Computed properties of Ga3Al3As5P (P3m1)

Ga3Al3As5P was modelled from Ga3Al3N5P (P3m1; itself made from GaN by substitution) by replacing N by As.

Method
VASP relaxed the cell in PBE, with PBE PAW potentials (Al, P, Ga_d, As), a 520 eV cutoff, Gaussian smearing of 0.1 eV. That geometry also served for the hybrid HSE03 (VASP). A copy was also relaxed with the machine-learned potential PET-OMat-S.

Computing times, on virtual CPUs of a shared server
Method | k-points | One run
PBE (VASP) | 8×8×2 | 5.2 min on 1 CPU
HSE03 (VASP) | 4×4×1 | 4 min on 4 CPUs
PET-OMat-S | n/a | under 1 s on 1 CPU
One run is the wall time to compute the 12-atom cell from scratch, at fixed geometry with those k-points, plus any analysis of its bands, orbitals and charges, which differs between methods.

The formation energy's elemental references include orthorhombic P.

Properties
Method | Band gap (eV) | Formation energy (eV/atom) | Volume per atom (Å³) | Bulk modulus (GPa)
PBE | 0.73 | −0.419 | 23.17 | n/a
HSE03 | 1.36 | n/a | n/a | n/a
PET-OMat-S | n/a | −0.414 | 23.19 | 65

In PBE the gap is direct; the valence edge is mainly As p; the conduction edge is mainly Ga s and P s.

Stability
At 0 K, PET-OMat-S finds no imaginary vibration in a supercell of 48 atoms.

Structure
{"space_group": "P3m1 (No. 156)", "abc_angstrom": [4.021, 4.021, 19.856], "angles": [90, 90, 120], "sites": [["As", "1a", 0, 0, 0.2902], ["As", "1b", 0.3333, 0.6667, 0.1217], ["As", "1a", 0, 0, 0.6265], ["As", "1b", 0.3333, 0.6667, 0.4589], ["As", "1b", 0.3333, 0.6667, 0.7943], ["Al", "1a", 0, 0, 0.5011], ["Al", "1b", 0.3333, 0.6667, 0.6691], ["Al", "1a", 0, 0, 0.837], ["P", "1a", 0, 0, 0.9576], ["Ga", "1a", 0, 0, 0.1645], ["Ga", "1b", 0.3333, 0.6667, 0.3332], ["Ga", "1b", 0.3333, 0.6667, 0.9959]]}